Relaxed structures: ZnO

A uniaxial stress strained ZnO along [110]. Positive strain is tensile. The atoms and the rest of the lattice relaxed, so that the only stress is the imposed one.

ZnO (Fm-3m), -1% uniaxial strain along [110], relaxed in PBEsol (VASP):
{"group": "Immm", "cell": {"a": 2.992, "b": 3.027, "c": 4.295}, "sites": [["O", "2c", 0, 0, 0.5], ["Zn", "2a", 0, 0, 0]]}

ZnO (Fm-3m), +1% uniaxial strain along [110], relaxed in PBEsol (VASP):
{"group": "Immm", "cell": {"a": 3.018, "b": 3.052, "c": 4.253}, "sites": [["O", "2c", 0, 0, 0.5], ["Zn", "2a", 0, 0, 0]]}

ZnO (Fm-3m), +2% uniaxial strain along [110], relaxed in PBEsol (VASP):
{"group": "Immm", "cell": {"a": 3.014, "b": 3.083, "c": 4.231}, "sites": [["O", "2c", 0, 0, 0.5], ["Zn", "2a", 0, 0, 0]]}

ZnO (Fm-3m), +2% uniaxial strain along [110], other dimensions held, relaxed in PBEsol (VASP):
{"group": "Immm", "cell": {"a": 3.022, "b": 3.083, "c": 4.274}, "sites": [["O", "2c", 0, 0, 0.5], ["Zn", "2a", 0, 0, 0]]}
